Computed properties of AlTa2IrCo8 (Cm)

AlTa2IrCo8 was derived from TiTa2IrCo8 (Cm; itself made from TaCo3 by substitution) by replacing Ti by Al.

We optimised the atoms and lattice with plane-wave PBE in VASP, keeping the symmetry. For comparison we relaxed it with the machine-learned potential PET-OMat-S.

Computing times, on virtual CPUs of a shared server
Method | k-points | One run
PBE (VASP) | 7×7×5 | 2.3 min on 16 CPUs
PET-OMat-S | n/a | under 1 s on 1 CPU
One run is the wall time to compute the 12-atom cell from scratch, at fixed geometry with those k-points, plus any analysis of its bands, orbitals and charges, which differs between methods.

The density of states is a broadened average over interpolated bands, and can be 20% or more from the value at the Fermi level itself. The spins were started parallel, and another order may lie lower.

The crystal is monoclinic (Cm). Its primitive cell in POSCAR format:
AlTa2IrCo8
1.0
-2.5639 4.5089 -0.0084
-5.1869 -0.0062 -0.0084
0.0308 -0.0179 6.3164
Al Co Ta Ir
1 8 2 1
Direct
0.6698 0.6698 0.6622
0.1663 0.1663 0.669
0.5025 0.9972 0.9945
0.9972 0.5025 0.9945
0.8341 0.3347 0.3443
0.3347 0.8341 0.3443
0.8302 0.8302 0.3378
0.1601 0.6725 0.6601
0.6725 0.1601 0.6601
0 0 0.0145
0.3301 0.3301 0.3267
0.5025 0.5025 0.9919

At 0 K, PET-OMat-S finds no imaginary vibration in a supercell of 48 atoms.

Property | Method and value
Formation energy (eV/atom) | PBE gives −0.235, PET-OMat-S gives −0.246
Spin moment per atom (μB) | PBE gives 0.55
Volume per atom (Å³) | PBE gives 12.32, PET-OMat-S gives 12.25
Bulk modulus (GPa) | PET-OMat-S gives 185
Density of states within 0.4 eV of E_F (states/eV per atom) | PBE gives 1.15

It has no band gap in PBE, and the states at the Fermi level are mainly Co d. LDA in the program GPAW has no result, as it didn't converge within the allowed steps.